Relaxed structures: ZrTi3Si4

Shear strain was applied to ZrTi3Si4 between [100] and [010]. The strain is the decrease of the right angle between them, in hundredths of a radian. Indices refer to the conventional cell of the ordered crystal (Pm). Only the atoms relaxed in the strained cells.

ZrTi3Si4 (Pm), +1.8% shear strain between [100] and [010], relaxed in PBE (Quantum ESPRESSO):
8
Lattice="5.0992 0.0459 0.0002 -0.0332 -3.6867 0 0.0711 0.0006 -6.6731" pbc="T T T"
Si 1.822 -3.667 -6.351
Ti 4.512 0.035 -5.502
Ti 1.929 -1.829 -4.519
Si 4.416 -1.804 -3.709
Si 0.761 0.002 -3.078
Zr 3.201 -3.651 -2.158
Ti 0.639 -1.834 -1.169
Si 3.271 -1.814 -0.207

ZrTi3Si4 (Pm), +3.6% shear strain between [100] and [010], relaxed in PBE (Quantum ESPRESSO):
8
Lattice="5.0992 0.0918 0.0002 -0.0664 -3.6867 0 0.0711 0.0013 -6.6731" pbc="T T T"
Si 1.787 -3.647 -6.351
Ti 4.511 0.071 -5.501
Ti 1.912 -1.815 -4.52
Si 4.399 -1.764 -3.709
Si 0.761 0.005 -3.078
Zr 3.168 -3.616 -2.158
Ti 0.622 -1.824 -1.169
Si 3.255 -1.784 -0.207

ZrTi3Si4 (Pm), +5.4% shear strain between [100] and [010], relaxed in PBE (Quantum ESPRESSO):
8
Lattice="5.0992 0.1377 0.0002 -0.0995 -3.6867 0 0.0711 0.0019 -6.6731" pbc="T T T"
Si 1.753 -3.628 -6.351
Ti 4.511 0.106 -5.499
Ti 1.895 -1.801 -4.522
Si 4.38 -1.724 -3.709
Si 0.762 0.007 -3.077
Zr 3.135 -3.58 -2.156
Ti 0.606 -1.814 -1.171
Si 3.241 -1.754 -0.207
